Relaxed structures: TaW2S6

In TaW2S6, one S atom in 30 (site 1 of 6) was replaced by N or P. All runs used one cell of 45 atoms, in which the atoms and the lattice relaxed.

TaW2S6 (Cm), relaxed in HSE06+D3(BJ):
{"group": "Cm", "cell": {"a": 11.804, "b": 3.182, "c": 9.376, "beta": 119.27}, "sites": [["S", "2a", 0.0643, 0.5, 0.863], ["S", "2a", 0.1576, 0.5, 0.5809], ["S", "2a", 0.2296, 0, 0.1932], ["S", "2a", 0.3312, 0, 0.9231], ["S", "2a", 0.3949, 0.5, 0.5202], ["S", "2a", 0.4954, 0.5, 0.2525], ["Ta", "2a", 0.3323, 0, 0.6634], ["W", "2a", 0.0031, 0, 0.004], ["W", "2a", 0.1664, 0.5, 0.3311]]}

N substituting for S (site 1 of 6) in TaW2S6 (Cm), 1 in 30, relaxed in r2SCAN+D3(BJ):
45
Lattice="-4.9897 0 8.2234 6.1662 -8.0457 0.0679 6.1662 8.0457 0.0679" pbc="T T T"
S 7.779 -3.211 0.739
S 1.605 -1.597 0.678
S 7.788 0 0.733
S 1.605 1.597 0.678
S 7.779 3.211 0.739
S 4.738 -6.464 1.148
S 4.738 6.464 1.148
S 4.731 -3.214 1.175
S 4.738 0 1.19
S 4.731 3.214 1.175
Ta 0.353 -1.644 2.785
Ta 0.353 1.644 2.785
Ta 6.53 -3.222 2.866
Ta 6.546 0 2.854
Ta 6.53 3.222 2.866
S 2.049 -3.222 3.513
S 2.02 0 3.491
S 2.049 3.222 3.513
S 8.219 -1.618 3.575
S 8.219 1.618 3.575
S -1.049 0 3.923
S 5.103 -4.809 4.029
S 5.103 4.809 4.029
S 5.145 -1.585 4.056
S 5.145 1.585 4.056
W 0.744 0 5.547
W 0.756 -3.218 5.551
W 0.756 3.218 5.551
W 6.973 -1.529 5.652
W 6.973 1.529 5.652
S -3.571 0 6.135
S 2.411 -4.825 6.238
S 2.406 -1.6 6.229
S 2.406 1.6 6.229
S 2.411 4.825 6.238
N 6.114 0 6.647
S 5.539 -3.174 6.728
S -0.647 -1.612 6.664
S -0.647 1.612 6.664
S 5.539 3.174 6.728
W 7.293 0 8.204
W 1.14 -4.819 8.27
W 1.134 -1.609 8.261
W 1.134 1.609 8.261
W 1.14 4.819 8.27

N substituting for S (site 1 of 6) in TaW2S6 (Cm), 1 in 30, relaxed in rVV10:
45
Lattice="-5.0113 0 8.3304 6.2027 -8.1595 0.0748 6.2027 8.1595 0.0748" pbc="T T T"
S 1.632 -1.623 0.688
S 7.852 0 0.75
S 1.632 1.623 0.688
S 7.842 -3.259 0.758
S 7.842 3.259 0.758
S 4.75 -6.552 1.169
S 4.743 -3.261 1.199
S 4.752 0 1.212
S 4.743 3.261 1.199
S 4.75 6.552 1.169
Ta 0.358 -1.658 2.821
Ta 0.358 1.658 2.821
Ta 6.569 -3.263 2.908
Ta 6.586 0 2.899
Ta 6.569 3.263 2.908
S 2.054 0 3.538
S 2.075 -3.267 3.558
S 8.283 -1.639 3.629
S 8.283 1.639 3.629
S 2.075 3.267 3.558
S -1.068 0 3.978
S 5.126 -4.88 4.087
S 5.161 -1.607 4.116
S 5.161 1.607 4.116
S 5.126 4.88 4.087
W 0.767 -3.262 5.628
W 0.756 0 5.622
W 0.767 3.262 5.628
W 7.016 -1.552 5.736
W 7.016 1.552 5.736
S -3.571 0 6.217
S 2.445 -4.893 6.322
S 2.444 -1.622 6.316
S 2.444 1.622 6.316
S 2.445 4.893 6.322
N 6.159 0 6.745
S 5.561 -3.221 6.826
S -0.657 -1.634 6.757
S -0.657 1.634 6.757
S 5.561 3.221 6.826
W 7.35 0 8.335
W 1.154 -4.889 8.382
W 1.15 -1.632 8.377
W 1.15 1.632 8.377
W 1.154 4.889 8.382

N substituting for S (site 1 of 6) in TaW2S6 (Cm), 1 in 30, relaxed in HSE06+D3(BJ):
45
Lattice="-4.7598 0 8.0928 5.9218 -7.9314 0.091 5.9218 7.9314 0.091" pbc="T T T"
S 7.524 -3.163 0.743
S 1.592 -1.566 0.663
S 7.55 0 0.745
S 1.592 1.566 0.663
S 7.524 3.163 0.743
S 4.49 -6.367 1.177
S 4.496 -3.157 1.181
S 4.5 0 1.205
S 4.496 3.157 1.181
S 4.49 6.367 1.177
Ta 0.353 -1.627 2.747
Ta 0.353 1.627 2.747
Ta 6.303 0 2.836
Ta 6.289 -3.187 2.876
Ta 6.289 3.187 2.876
S 2.016 0 3.443
S 2.055 -3.174 3.463
S 2.055 3.174 3.463
S 7.971 -1.597 3.554
S 7.971 1.597 3.554
S -1.045 0 3.879
S 4.852 -4.743 4.009
S 4.897 -1.562 4.028
S 4.897 1.562 4.028
S 4.852 4.743 4.009
W 0.753 -3.175 5.477
W 0.744 0 5.479
W 0.753 3.175 5.477
W 6.716 -1.519 5.597
W 6.716 1.519 5.597
S -3.369 0 6.03
S 2.406 -1.576 6.139
S 2.406 1.576 6.139
S 2.4 -4.759 6.158
S 2.4 4.759 6.158
S -0.653 -1.589 6.572
N 5.826 0 6.589
S -0.653 1.589 6.572
S 5.281 -3.134 6.667
S 5.281 3.134 6.667
W 1.124 -1.587 8.14
W 7.001 0 8.106
W 1.124 1.587 8.14
W 1.122 -4.743 8.165
W 1.122 4.743 8.165

P substituting for S (site 1 of 6) in TaW2S6 (Cm), 1 in 30, relaxed in r2SCAN+D3(BJ):
45
Lattice="-4.9336 0 8.2342 6.1241 -8.0785 0.0845 6.1241 8.0785 0.0845" pbc="T T T"
S 1.62 -1.616 0.673
S 1.62 1.616 0.673
S 7.757 -3.23 0.754
S 7.767 0 0.751
S 7.757 3.23 0.754
S 4.722 -6.461 1.205
S 4.719 -3.222 1.19
S 4.719 0 1.19
S 4.719 3.222 1.19
S 4.722 6.461 1.205
Ta 0.396 -1.638 2.805
Ta 0.396 1.638 2.805
Ta 6.515 -3.237 2.881
Ta 6.513 0 2.87
Ta 6.515 3.237 2.881
S 2.078 -3.238 3.519
S 2.065 0 3.505
S 2.078 3.238 3.519
S 8.183 -1.615 3.599
S 8.183 1.615 3.599
S 5.108 -1.616 4.038
S -1.008 0 3.953
S 5.108 1.616 4.038
S 5.102 -4.841 4.051
S 5.102 4.841 4.051
W 0.792 -3.225 5.564
W 0.795 0 5.563
W 0.792 3.225 5.564
W 6.9 -1.615 5.664
W 6.9 1.615 5.664
S -3.687 0 6.156
S 2.435 -4.841 6.26
S 2.447 -1.608 6.25
S 2.447 1.608 6.25
S 2.435 4.841 6.26
S -0.603 -1.609 6.68
S -0.603 1.609 6.68
S 5.512 -3.245 6.769
P 5.466 0 6.758
S 5.512 3.245 6.769
W 1.169 -4.835 8.29
W 1.179 -1.612 8.283
W 7.27 0 8.338
W 1.179 1.612 8.283
W 1.169 4.835 8.29

P substituting for S (site 1 of 6) in TaW2S6 (Cm), 1 in 30, relaxed in rVV10:
45
Lattice="-4.9651 0 8.3434 6.1716 -8.1915 0.0906 6.1716 8.1915 0.0906" pbc="T T T"
S 1.648 -1.642 0.684
S 1.648 1.642 0.684
S 7.831 -3.276 0.771
S 7.84 0 0.766
S 7.831 3.276 0.771
S 4.746 -6.548 1.229
S 4.743 -3.27 1.214
S 4.742 0 1.214
S 4.743 3.27 1.214
S 4.746 6.548 1.229
Ta 0.401 -1.653 2.842
Ta 0.401 1.653 2.842
Ta 6.569 -3.278 2.924
Ta 6.566 0 2.915
Ta 6.569 3.278 2.924
S 2.106 -3.282 3.565
S 2.098 0 3.554
S 2.106 3.282 3.565
S 8.262 -1.636 3.652
S 8.262 1.636 3.652
S -1.028 0 4.008
S 5.136 -4.91 4.108
S 5.138 -1.638 4.097
S 5.138 1.638 4.097
S 5.136 4.91 4.108
W 0.803 -3.27 5.641
W 0.805 0 5.639
W 0.803 3.27 5.641
W 6.958 -1.637 5.746
W 6.958 1.637 5.746
S -3.699 0 6.241
S 2.473 -4.909 6.345
S 2.482 -1.63 6.338
S 2.482 1.63 6.338
S 2.473 4.909 6.345
S -0.616 -1.632 6.774
S -0.616 1.632 6.774
S 5.546 -3.29 6.867
P 5.507 0 6.861
S 5.546 3.29 6.867
W 1.184 -4.904 8.403
W 1.194 -1.635 8.401
W 1.194 1.635 8.401
W 1.184 4.904 8.403
W 7.336 0 8.469

P substituting for S (site 1 of 6) in TaW2S6 (Cm), 1 in 30, relaxed in HSE06+D3(BJ):
45
Lattice="-4.7097 0 8.0942 5.8849 -7.9579 0.1062 5.8849 7.9579 0.1062" pbc="T T T"
S 1.616 -1.58 0.659
S 1.616 1.58 0.659
S 7.511 -3.179 0.76
S 7.529 0 0.76
S 7.511 3.179 0.76
S 4.485 -6.378 1.212
S 4.482 -3.169 1.195
S 4.483 0 1.207
S 4.482 3.169 1.195
S 4.485 6.378 1.212
Ta 0.393 -1.629 2.765
Ta 0.393 1.629 2.765
Ta 6.273 -3.201 2.876
Ta 6.275 0 2.854
Ta 6.273 3.201 2.876
S 2.08 -3.191 3.469
S 2.052 0 3.45
S 2.08 3.191 3.469
S 7.937 -1.596 3.57
S 7.937 1.596 3.57
S -1.006 0 3.897
S 4.847 -4.768 4.025
S 4.866 -1.593 4.012
S 4.866 1.593 4.012
S 4.847 4.768 4.025
W 0.781 -3.177 5.483
W 0.789 0 5.489
W 0.781 3.177 5.483
W 6.654 -1.586 5.61
W 6.654 1.586 5.61
S -3.449 0 6.028
S 2.42 -4.769 6.172
S 2.438 -1.583 6.156
S 2.438 1.583 6.156
S 2.42 4.769 6.172
S -0.617 -1.583 6.585
S -0.617 1.583 6.585
S 5.261 -3.192 6.701
P 5.184 0 6.682
S 5.261 3.192 6.701
W 1.153 -4.76 8.179
W 1.165 -1.59 8.159
W 7.013 0 8.206
W 1.165 1.59 8.159
W 1.153 4.76 8.179
